Relaxed structures: Ti2Sn2SSe7

One point defect at a time was put into Ti2Sn2SSe7: Se vacancy (site 3 of 7); Sn vacancy (site 1 of 2). The perfect cell has 36 atoms. Its lattice was held, and the atoms relaxed.

Ti2Sn2SSe7 (P3m1), relaxed in r2SCAN+D3(BJ):
{"group": "P3m1", "cell": {"a": 3.682, "c": 24.381}, "sites": [["S", "1a", 0, 0, 0.3013], ["Se", "1a", 0, 0, 0.0665], ["Se", "1a", 0, 0, 0.5585], ["Se", "1a", 0, 0, 0.8209], ["Se", "1b", "1/3", "2/3", 0.1888], ["Se", "1b", "1/3", "2/3", 0.4256], ["Se", "1b", "1/3", "2/3", 0.688], ["Se", "1b", "1/3", "2/3", 0.9466], ["Sn", "1c", "2/3", "1/3", 0.492], ["Sn", "1c", "2/3", "1/3", 0.7545], ["Ti", "1c", "2/3", "1/3", 0.0066], ["Ti", "1c", "2/3", "1/3", 0.2508]]}

Ti2Sn2SSe7 (P3m1), relaxed in rVV10:
{"group": "P3m1", "cell": {"a": 3.752, "c": 24.179}, "sites": [["S", "1a", 0, 0, 0.3015], ["Se", "1a", 0, 0, 0.0675], ["Se", "1a", 0, 0, 0.5613], ["Se", "1a", 0, 0, 0.8234], ["Se", "1b", "1/3", "2/3", 0.1873], ["Se", "1b", "1/3", "2/3", 0.4236], ["Se", "1b", "1/3", "2/3", 0.6856], ["Se", "1b", "1/3", "2/3", 0.9453], ["Sn", "1c", "2/3", "1/3", 0.4924], ["Sn", "1c", "2/3", "1/3", 0.7545], ["Ti", "1c", "2/3", "1/3", 0.0064], ["Ti", "1c", "2/3", "1/3", 0.2511]]}

A neutral Se vacancy (site 3 of 7) in Ti2Sn2SSe7 (P3m1), 36-atom cell, relaxed in r2SCAN+D3(BJ):
35
Lattice="-5.5223 3.1883 0 -5.5223 -3.1883 0 0 0 24.3812" pbc="T T T"
Se -7.363 -2.118 1.31
Se -3.682 -2.118 1.31
Se -5.522 1.07 1.31
Se -5.522 -3.02 4.384
Se -7.369 0.183 4.393
Se -3.676 0.184 4.393
Sn -9.207 -0.878 6.017
Sn -5.522 -0.88 5.995
Sn -1.837 -0.878 6.017
Se -7.346 -1.935 7.627
Se -3.699 -1.935 7.627
Se -5.522 1.248 7.642
Se -7.631 0.169 10.709
Se -3.413 0.169 10.709
Sn -5.522 -1.362 11.834
Sn -7.53 2.002 12.583
Sn -3.514 2.002 12.583
Se -5.522 0.75 13.712
Se -9.316 0.931 14.08
Se -1.729 0.931 14.08
S -7.363 -0.101 17.031
S -3.682 -0.101 17.031
S -5.522 3.08 17.035
Ti -5.522 -1.161 18.242
Ti -7.365 2.021 18.277
Ti -3.68 2.021 18.276
Se -9.206 0.963 19.776
Se -5.522 0.96 19.777
Se -1.838 0.964 19.776
Se -5.522 -3.185 22.768
Se -7.363 0.004 22.768
Se -3.681 0.004 22.768
Ti -9.204 -1.059 24.227
Ti -5.522 -1.059 24.226
Ti -1.841 -1.059 24.227

A neutral Se vacancy (site 3 of 7) in Ti2Sn2SSe7 (P3m1), 36-atom cell, relaxed in rVV10:
35
Lattice="-5.6273 3.2489 0 -5.6273 -3.2489 0 0 0 24.1791" pbc="T T T"
Se -9.381 1.078 1.337
Se -5.628 1.075 1.338
Se -1.875 1.078 1.337
Se -5.624 -3.088 4.302
Se -7.516 0.194 4.319
Se -3.733 0.195 4.319
Sn -5.624 -0.893 5.941
Sn -9.383 -0.89 5.997
Sn -1.866 -0.89 5.996
Se -7.462 -1.957 7.64
Se -3.787 -1.956 7.64
Se -5.625 1.278 7.668
Se -7.786 0.215 10.538
Se -3.468 0.215 10.538
Sn -5.627 -1.349 11.631
Sn -7.659 2.058 12.488
Sn -3.595 2.058 12.488
Se -5.627 0.744 13.638
Se -9.519 0.99 13.988
Se -1.735 0.99 13.988
S -7.504 -0.108 16.867
S -3.753 -0.108 16.867
S -5.628 3.135 16.871
Ti -5.632 -1.169 18.044
Ti -7.509 2.074 18.12
Ti -3.755 2.072 18.105
Se -9.38 0.972 19.631
Se -5.627 0.969 19.631
Se -1.874 0.974 19.63
Se -7.504 -0.012 22.558
Se -3.75 -0.012 22.558
Se -5.627 3.235 22.558
Ti -5.63 -1.141 24.029
Ti -7.506 2.107 24.037
Ti -3.754 2.107 24.038

A neutral Sn vacancy (site 1 of 2) in Ti2Sn2SSe7 (P3m1), 36-atom cell, relaxed in r2SCAN+D3(BJ):
{"group": "P31m", "cell": {"a": 6.377, "c": 24.381}, "sites": [["S", "3c", 0, 0.3333, 0.7007], ["Se", "3c", 0, 0.3058, 0.176], ["Se", "3c", 0, 0.3324, 0.9358], ["Se", "3c", 0, 0.3325, 0.4408], ["Se", "3c", 0, 0.6559, 0.3086], ["Se", "3c", 0, 0.6652, 0.0555], ["Se", "3c", 0, 0.6658, 0.574], ["Se", "3c", 0, 0.6667, 0.8133], ["Sn", "1a", 0, 0, 0.5076], ["Sn", "2b", "1/3", "2/3", 0.2394], ["Sn", "2b", "1/3", "2/3", 0.507], ["Ti", "1a", 0, 0, 0.7511], ["Ti", "1a", 0, 0, 0.9961], ["Ti", "2b", "1/3", "2/3", 0.751], ["Ti", "2b", "1/3", "2/3", 0.9954]]}

A neutral Sn vacancy (site 1 of 2) in Ti2Sn2SSe7 (P3m1), 36-atom cell, relaxed in rVV10:
{"group": "P31m", "cell": {"a": 6.498, "c": 24.179}, "sites": [["S", "3c", 0, 0.3333, 0.6992], ["Se", "3c", 0, 0.3042, 0.1774], ["Se", "3c", 0, 0.3323, 0.9364], ["Se", "3c", 0, 0.3333, 0.4341], ["Se", "3c", 0, 0.6649, 0.0586], ["Se", "3c", 0, 0.6655, 0.5728], ["Se", "3c", 0, 0.6667, 0.8136], ["Se", "3c", 0, 0.679, 0.3129], ["Sn", "1a", 0, 0, 0.5039], ["Sn", "2b", "1/3", "2/3", 0.2444], ["Sn", "2b", "1/3", "2/3", 0.5032], ["Ti", "1a", 0, 0, 0.7494], ["Ti", "1a", 0, 0, 0.9976], ["Ti", "2b", "1/3", "2/3", 0.7496], ["Ti", "2b", "1/3", "2/3", 0.997]]}
